Relaxed structures: Ru3Al2B2

In Ru3Al2B2, one Al atom in 10 was replaced by Si or Ga. All runs used one cell of 35 atoms, in which the atoms and the lattice relaxed.

Si substituting for Al in Ru3Al2B2 (Cmmm), 1 in 10, relaxed in r2SCAN:
35
Lattice="-3.0266 0 -5.8227 6.0502 0 -2.9098 -1.5133 -8.8038 -2.9114" pbc="T T T"
Al -0.002 -7.371 -10.189
Ru -1.527 -5.727 -8.74
Ru 1.528 -5.73 -8.734
Ru 2.944 -3.058 -8.712
Ru 3.003 -0.038 -8.713
Al -3.03 -7.419 -7.283
Al 0 -7.412 -7.282
Al 3.022 -7.412 -7.273
B -3.024 -4.874 -7.265
B -0.012 -4.894 -7.283
B 3.034 -4.894 -7.272
B 1.511 -3.943 -7.277
Si 1.511 -1.316 -7.277
B -1.516 -3.901 -7.245
Ru -1.514 -8.801 -5.822
Ru -1.514 -5.726 -5.822
Ru 1.494 -5.73 -5.821
Ru 0.078 -3.058 -5.843
Ru 3.01 -3.066 -5.838
Ru 0.02 -0.038 -5.841
Ru 2.999 -0.031 -5.839
Al 0.002 -7.419 -4.362
B -0.004 -4.874 -4.38
B 3.025 -4.88 -4.366
B -1.512 -3.901 -4.4
B 4.527 -3.903 -4.383
Al -1.49 -1.416 -4.373
Al 4.531 -1.4 -4.396
B 1.522 -3.903 -4.349
Al 1.518 -1.4 -4.336
Ru -1.501 -5.727 -2.904
Ru -0.001 -3.085 -2.911
Ru 3.039 -3.066 -2.894
Ru 3.05 -0.031 -2.893
Al 1.489 -1.416 -1.449

Si substituting for Al in Ru3Al2B2 (Cmmm), 1 in 10, relaxed in PBEsol:
35
Lattice="-3.0245 0 -5.7941 6.0467 0 -2.8959 -1.5123 -8.7944 -2.8971" pbc="T T T"
Al -0.002 -7.361 -10.139
Ru -1.525 -5.714 -8.696
Ru 1.521 -5.72 -8.692
Ru 2.961 -3.061 -8.671
Ru 3.001 -0.039 -8.671
Al -3.029 -7.408 -7.248
Al 0.001 -7.401 -7.245
Al 3.02 -7.401 -7.238
B -3.022 -4.872 -7.23
B -0.01 -4.89 -7.246
B 3.031 -4.89 -7.237
B -1.514 -3.896 -7.216
B 1.511 -3.937 -7.242
Si 1.511 -1.322 -7.242
Ru -1.513 -8.788 -5.794
Ru -1.513 -5.715 -5.794
Ru 1.5 -5.72 -5.792
Ru 0.06 -3.061 -5.812
Ru 3 -3.065 -5.81
Ru 0.021 -0.039 -5.812
Ru 2.996 -0.033 -5.81
B -0.003 -4.872 -4.357
B -1.512 -3.896 -4.372
B 4.526 -3.9 -4.36
Al 4.531 -1.402 -4.376
Al 0.004 -7.408 -4.34
B 3.023 -4.874 -4.345
B 1.52 -3.9 -4.329
Al -1.489 -1.414 -4.35
Al 1.515 -1.402 -4.314
Ru -1.501 -5.714 -2.892
Ru 0 -3.085 -2.897
Ru 3.046 -3.065 -2.879
Ru 3.049 -0.033 -2.88
Al 1.488 -1.414 -1.444

Ga substituting for Al in Ru3Al2B2 (Cmmm), 1 in 10, relaxed in r2SCAN:
35
Lattice="-3.0292 0 -5.8439 6.0572 0 -2.9214 -1.5146 -8.8144 -2.922" pbc="T T T"
Al -0.001 -7.409 -10.226
Ru 1.514 -8.813 -8.767
Ru -1.521 -5.725 -8.764
Ru 1.512 -5.727 -8.768
Ru 3.028 0.001 -8.764
Al -3.028 -7.422 -7.306
Al 0.001 -7.423 -7.306
Al 3.027 -7.423 -7.303
B -3.031 -4.897 -7.303
B -0.005 -4.903 -7.304
B 3.032 -4.903 -7.305
B -1.518 -3.912 -7.3
B 1.514 -3.939 -7.304
Ga 1.514 -1.393 -7.304
Ru -3.032 -3.094 -5.85
Ru -1.515 -8.809 -5.844
Ru 1.513 -8.813 -5.842
Ru -1.515 -5.729 -5.844
Ru 1.516 -5.727 -5.841
Ru 0.003 -3.094 -5.837
Ru 3.035 -3.091 -5.842
Ru 0 0.001 -5.845
Al -0.002 -7.422 -4.382
B 0.001 -4.897 -4.385
B 3.028 -4.896 -4.383
B -1.512 -3.912 -4.388
B 1.516 -3.911 -4.379
B 4.54 -3.911 -4.386
Al -1.502 -1.391 -4.384
Al 1.515 -1.39 -4.373
Al 4.542 -1.39 -4.392
Ru -1.509 -5.725 -2.924
Ru 0 -3.084 -2.922
Ru 3.022 -3.091 -2.923
Al 1.502 -1.391 -1.459

Ga substituting for Al in Ru3Al2B2 (Cmmm), 1 in 10, relaxed in PBEsol:
35
Lattice="-3.0285 0 -5.8128 6.0562 0 -2.906 -1.5143 -8.8017 -2.9064" pbc="T T T"
Al -0.001 -7.395 -10.172
Ru -1.519 -5.712 -8.718
Ru 1.513 -5.715 -8.721
Ru 3.027 0 -8.717
Al -3.027 -7.407 -7.268
Al 0.001 -7.408 -7.267
Al 3.026 -7.408 -7.265
B -3.03 -4.891 -7.264
B -0.004 -4.896 -7.265
B 3.032 -4.896 -7.266
B -1.517 -3.906 -7.261
B 1.514 -3.932 -7.266
Ga 1.514 -1.397 -7.266
Ru -1.514 -8.796 -5.813
Ru -1.514 -5.716 -5.813
Ru 1.515 -5.715 -5.81
Ru -3.032 -3.092 -5.817
Ru 0.003 -3.092 -5.808
Ru 3.033 -3.091 -5.812
Ru 0.001 0 -5.815
Ru 3.028 0.001 -5.815
Al -0.001 -7.407 -4.358
B 0.001 -4.891 -4.362
B 3.028 -4.889 -4.359
B -1.512 -3.906 -4.364
B 1.516 -3.905 -4.356
B 4.54 -3.905 -4.362
Al -1.503 -1.393 -4.361
Al 4.541 -1.392 -4.369
Al 1.515 -1.392 -4.35
Ru -1.51 -5.712 -2.908
Ru 0 -3.085 -2.906
Ru 3.023 -3.091 -2.906
Ru 3.028 0.001 -2.904
Al 1.502 -1.393 -1.452

Ga substituting for Al in Ru3Al2B2 (Cmmm), 1 in 10, relaxed in HSE06:
35
Lattice="-3.0017 0 -5.8145 6.0014 0 -2.9062 -1.5008 -8.8238 -2.9073" pbc="T T T"
Al -0.001 -7.428 -10.175
Ru -1.503 -8.82 -8.721
Ru 1.501 -8.819 -8.721
Ru -1.507 -5.741 -8.72
Ru 1.496 -5.743 -8.723
Al -3 -7.438 -7.269
Al 0 -7.439 -7.268
Al 2.999 -7.439 -7.267
B -3.004 -4.906 -7.267
B -0.005 -4.91 -7.268
B 3.004 -4.91 -7.267
B -1.505 -3.916 -7.266
B 1.499 -3.942 -7.267
Ga 1.499 -1.389 -7.267
Ru -1.501 -8.82 -5.814
Ru 1.497 -8.819 -5.814
Ru -1.501 -5.745 -5.814
Ru 1.503 -5.743 -5.811
Ru -3 -3.09 -5.821
Ru -0.003 -3.09 -5.808
Ru 3.007 -3.085 -5.811
Al -0.002 -7.438 -4.36
B 0.001 -4.906 -4.362
B 3 -4.904 -4.36
B -1.498 -3.916 -4.362
B 1.502 -3.914 -4.357
B 4.499 -3.914 -4.364
Al -1.491 -1.382 -4.362
Al 1.501 -1.382 -4.353
Al 4.5 -1.382 -4.368
Ru -1.5 -8.82 -2.907
Ru -1.495 -5.741 -2.909
Ru 0 -3.078 -2.907
Ru 2.993 -3.085 -2.91
Al 1.49 -1.382 -1.452
